Relaxed structures: Si3CGe2

One point defect at a time was put into Si3CGe2: C vacancy; Ge-on-C antisite; C-on-Ge antisite. The perfect cell has 30 atoms. Its lattice was held, and the atoms relaxed.

Si3CGe2 (Cm), relaxed in PBE (GPAW):
{"group": "Cm", "cell": {"a": 6.354, "b": 11.029, "c": 3.64, "beta": 124.95}, "sites": [["C", "2a", 0.2473, 0.5, 0.2473], ["Ge", "4b", 0.2468, 0.1633, 0.2468], ["Si", "2a", 0.4386, 0.5, 0.9388], ["Si", "4b", 0.0352, 0.358, 0.0352]]}

A neutral C vacancy in Si3CGe2 (Cm), 30-atom cell, relaxed in PBE (GPAW):
29
Lattice="5.4595 -5.5143 2.6042 -5.4595 -5.5143 -2.6042 7.2793 0 -5.2084" pbc="T T T"
Si 3.6 -3.928 -5.118
Si 7.184 -3.939 -5.08
Si 3.731 -7.068 -4.973
Si 7.268 -7.092 -5.015
Ge 7.223 -9.336 -4.061
Ge 3.749 -1.712 -4.116
C -3.434 -5.554 -3.954
Ge 3.51 -9.188 -3.869
C 0.042 -5.563 -3.944
C 3.606 -5.458 -3.937
C 7.055 -5.491 -3.947
Ge 7.379 -1.873 -3.871
Si 8.803 -5.302 -3.051
Si -1.712 -5.545 -2.947
Si 1.826 -5.523 -2.931
Si 5.355 -5.479 -2.909
Si 5.435 -9.529 -2.474
Si 1.957 -1.553 -2.545
Si 5.477 -1.633 -2.427
Si 1.765 -9.393 -2.281
Ge -1.792 -7.432 -1.373
Ge 5.502 -7.34 -1.378
Ge 1.785 -3.687 -1.376
Ge -1.853 -3.62 -1.424
Ge 1.978 -7.209 -1.145
Ge 5.271 -3.761 -1.148
Si 0.277 -0.221 -0.442
Si 3.996 -6.776 0.414
Si 3.262 -4.272 0.439

A neutral Ge-on-C antisite in Si3CGe2 (Cm), 30-atom cell, relaxed in PBE (GPAW):
30
Lattice="5.4595 -5.5143 2.6042 -5.4595 -5.5143 -2.6042 7.2793 0 -5.2084" pbc="T T T"
Si 3.653 -7.107 -4.985
Si 7.254 -7.068 -5.006
Si 7.254 -3.961 -5.006
Si 3.653 -3.922 -4.985
Ge 7.356 -9.204 -3.908
C -3.488 -5.514 -3.933
C 0.066 -5.514 -3.932
C 3.595 -5.514 -3.912
C 7.11 -5.514 -3.889
Ge 7.356 -1.825 -3.908
Ge 3.607 -9.206 -3.84
Ge 3.607 -1.822 -3.84
Si -1.724 -5.514 -2.946
Si 1.82 -5.514 -2.926
Si 5.347 -5.514 -2.927
Si -5.075 -5.514 -2.789
Si 8.737 -5.514 -2.753
Si 5.513 -9.503 -2.48
Si 5.513 -1.525 -2.48
Si 1.774 -9.448 -2.408
Si 1.774 -1.58 -2.408
Ge 5.501 -7.354 -1.406
Ge 5.501 -3.675 -1.406
Ge 1.734 -7.324 -1.344
Ge -1.822 -7.235 -1.312
Ge -1.822 -3.794 -1.312
Ge 1.734 -3.705 -1.344
Si 3.637 -7.351 -0.01
Si 3.637 -3.678 -0.01
Ge 3.648 -5.514 1.376

A neutral C-on-Ge antisite in Si3CGe2 (Cm), 30-atom cell, relaxed in PBE (GPAW):
30
Lattice="5.4595 -5.5143 2.6042 -5.4595 -5.5143 -2.6042 7.2793 0 -5.2084" pbc="T T T"
Si 7.339 -7.046 -4.98
Si 3.59 -4.065 -5.04
Si 7.269 -3.931 -5.029
Si 3.638 -7.415 -4.854
C -0.114 -5.467 -4.022
Ge 3.638 -1.844 -3.951
C 3.637 -9.292 -3.87
Ge 7.209 -9.215 -3.911
C 3.62 -5.66 -3.915
C 7.323 -5.454 -3.854
Ge 7.341 -1.806 -3.893
Si 1.788 -5.488 -2.953
Si -1.853 -5.505 -2.945
Si 5.446 -5.525 -2.902
Si 2.065 -9.436 -2.652
Si 9.105 -5.314 -2.683
Si 5.191 -9.438 -2.63
Si 1.825 -1.596 -2.46
Si 5.446 -1.557 -2.466
Ge 1.832 -7.32 -1.368
Ge 5.398 -7.348 -1.317
Ge -1.86 -3.707 -1.33
Ge 1.858 -3.708 -1.291
Ge 5.532 -3.695 -1.336
Ge -1.828 -7.303 -1.223
Si 3.594 -7.014 0.233
Si 3.721 -3.906 0.221
C 7.352 -5.466 1.163
C 3.652 -5.445 1.373
Si 5.533 -5.464 2.267
